Relaxed structures: TiCoSi

In TiCoSi, one Si atom in 9 (next to 3 Co and 6 Ti) was replaced by Ag, Cd or Pt. All runs used one cell of 27 atoms, in which the atoms and the lattice relaxed.

Ag substituting for Si (next to 3 Co and 6 Ti) in TiCoSi (P-62m), 1 in 9, relaxed in r2SCAN:
{"group": "R3", "cell": {"a": 10.614, "c": 10.759}, "sites": [["Ag", "3a", 0, 0, 0.5045], ["Co", "9b", 0.0596, 0.5742, 0.1825], ["Co", "9b", 0.0786, 0.8294, 0.1695], ["Co", "9b", 0.0793, 0.5779, 0.4856], ["Si", "3a", 0, 0, 0.1629], ["Si", "3a", 0, 0, 0.8288], ["Si", "9b", 0.0056, 0.3347, 0.1657], ["Si", "9b", 0.018, 0.6812, 0.0019], ["Ti", "9b", 0.185, 0.479, 0.9955], ["Ti", "9b", 0.1886, 0.4741, 0.6624], ["Ti", "9b", 0.1922, 0.4629, 0.3383]]}

Ag substituting for Si (next to 3 Co and 6 Ti) in TiCoSi (P-62m), 1 in 9, relaxed in PBEsol:
{"group": "R3", "cell": {"a": 10.587, "c": 10.68}, "sites": [["Ag", "3a", 0, 0, 0.506], ["Co", "9b", 0.0605, 0.5743, 0.1808], ["Co", "9b", 0.0787, 0.8296, 0.1698], ["Co", "9b", 0.0797, 0.5784, 0.4856], ["Si", "3a", 0, 0, 0.1636], ["Si", "3a", 0, 0, 0.8281], ["Si", "9b", 0.0051, 0.3339, 0.1659], ["Si", "9b", 0.0172, 0.682, 0.0013], ["Ti", "9b", 0.1861, 0.4787, 0.9967], ["Ti", "9b", 0.1889, 0.4747, 0.6624], ["Ti", "9b", 0.1923, 0.4618, 0.3382]]}

Ag substituting for Si (next to 3 Co and 6 Ti) in TiCoSi (P-62m), 1 in 9, relaxed in HSE06:
{"group": "R3", "cell": {"a": 10.582, "c": 10.706}, "sites": [["Ag", "3a", 0, 0, 0.1691], ["Co", "9b", 0.0585, 0.5738, 0.8591], ["Co", "9b", 0.078, 0.8296, 0.8378], ["Co", "9b", 0.0789, 0.5766, 0.1473], ["Si", "3a", 0, 0, 0.4948], ["Si", "3a", 0, 0, 0.8266], ["Si", "9b", 0.0068, 0.3359, 0.8306], ["Si", "9b", 0.0228, 0.6828, 0.6712], ["Ti", "9b", 0.1845, 0.481, 0.659], ["Ti", "9b", 0.1875, 0.4731, 0.3278], ["Ti", "9b", 0.1925, 0.4628, 0.0037]]}

Cd substituting for Si (next to 3 Co and 6 Ti) in TiCoSi (P-62m), 1 in 9, relaxed in r2SCAN:
{"group": "R3", "cell": {"a": 10.478, "c": 11.121}, "sites": [["Cd", "3a", 0, 0, 0.1709], ["Co", "9b", 0.0599, 0.576, 0.8291], ["Co", "9b", 0.0768, 0.8252, 0.8317], ["Co", "9b", 0.0794, 0.5777, 0.1663], ["Si", "3a", 0, 0, 0.5027], ["Si", "3a", 0, 0, 0.8323], ["Si", "9b", 0.004, 0.6705, 0.3312], ["Si", "9b", 0.0104, 0.3382, 0.8349], ["Ti", "9b", 0.1832, 0.4719, 0.0117], ["Ti", "9b", 0.1851, 0.4773, 0.3332], ["Ti", "9b", 0.1884, 0.4731, 0.6601]]}

Cd substituting for Si (next to 3 Co and 6 Ti) in TiCoSi (P-62m), 1 in 9, relaxed in PBEsol:
{"group": "R3", "cell": {"a": 10.467, "c": 11.006}, "sites": [["Cd", "3a", 0, 0, 0.5069], ["Co", "9b", 0.0606, 0.5758, 0.1592], ["Co", "9b", 0.0765, 0.8248, 0.1659], ["Co", "9b", 0.0797, 0.5779, 0.4978], ["Si", "3a", 0, 0, 0.1674], ["Si", "3a", 0, 0, 0.8352], ["Si", "9b", 0.008, 0.672, 0.6631], ["Si", "9b", 0.0099, 0.3369, 0.1692], ["Ti", "9b", 0.184, 0.4689, 0.3456], ["Ti", "9b", 0.1849, 0.4785, 0.667], ["Ti", "9b", 0.1908, 0.472, 0.9957]]}

Cd substituting for Si (next to 3 Co and 6 Ti) in TiCoSi (P-62m), 1 in 9, relaxed in HSE06:
{"group": "R3", "cell": {"a": 10.441, "c": 11.073}, "sites": [["Cd", "3a", 0, 0, 0.5096], ["Co", "9b", 0.0599, 0.5757, 0.156], ["Co", "9b", 0.0763, 0.8249, 0.1623], ["Co", "9b", 0.0795, 0.5768, 0.4967], ["Si", "3a", 0, 0, 0.1686], ["Si", "3a", 0, 0, 0.8381], ["Si", "9b", 0.0066, 0.673, 0.6603], ["Si", "9b", 0.0107, 0.3372, 0.1711], ["Ti", "9b", 0.1817, 0.4706, 0.3483], ["Ti", "9b", 0.1838, 0.4786, 0.6688], ["Ti", "9b", 0.1904, 0.4735, 0.9977]]}

Pt substituting for Si (next to 3 Co and 6 Ti) in TiCoSi (P-62m), 1 in 9, relaxed in r2SCAN:
{"group": "R3", "cell": {"a": 10.616, "c": 10.712}, "sites": [["Co", "9b", 0.0623, 0.5745, 0.1759], ["Co", "9b", 0.0785, 0.8301, 0.1705], ["Co", "9b", 0.0812, 0.5811, 0.4871], ["Pt", "3a", 0, 0, 0.5057], ["Si", "3a", 0, 0, 0.1657], ["Si", "3a", 0, 0, 0.8287], ["Si", "9b", 0.0016, 0.6537, 0.6668], ["Si", "9b", 0.0031, 0.3364, "5/6"], ["Ti", "9b", 0.188, 0.0433, 0.3361], ["Ti", "9b", 0.1896, 0.4767, 0.6633], ["Ti", "9b", 0.193, 0.465, 0.3337]]}

Pt substituting for Si (next to 3 Co and 6 Ti) in TiCoSi (P-62m), 1 in 9, relaxed in PBEsol:
{"group": "R3", "cell": {"a": 10.578, "c": 10.653}, "sites": [["Co", "9b", 0.0634, 0.5749, 0.1747], ["Co", "9b", 0.0787, 0.8302, 0.1709], ["Co", "9b", 0.0813, 0.5813, 0.4877], ["Pt", "3a", 0, 0, 0.5056], ["Si", "3a", 0, 0, 0.1656], ["Si", "3a", 0, 0, 0.829], ["Si", "9b", 0.0003, 0.3305, 0.1667], ["Si", "9b", 0.0025, 0.6546, 0.6667], ["Ti", "9b", 0.1884, 0.0444, 0.3358], ["Ti", "9b", 0.1897, 0.4766, 0.6634], ["Ti", "9b", 0.1932, 0.4652, 0.334]]}

Pt substituting for Si (next to 3 Co and 6 Ti) in TiCoSi (P-62m), 1 in 9, relaxed in HSE06:
{"group": "R3", "cell": {"a": 10.592, "c": 10.632}, "sites": [["Co", "9b", 0.0607, 0.5738, 0.8478], ["Co", "9b", 0.0777, 0.8304, 0.837], ["Co", "9b", 0.0809, 0.5805, 0.1477], ["Pt", "3a", 0, 0, 0.1755], ["Si", "3a", 0, 0, 0.4939], ["Si", "3a", 0, 0, 0.8321], ["Si", "9b", 0.0003, 0.6491, 0.3331], ["Si", "9b", 0.0044, 0.3374, 0.5003], ["Ti", "9b", 0.1853, 0.0406, 0.0041], ["Ti", "9b", 0.1887, 0.4767, 0.3294], ["Ti", "9b", 0.1929, 0.4625, 0.0001]]}
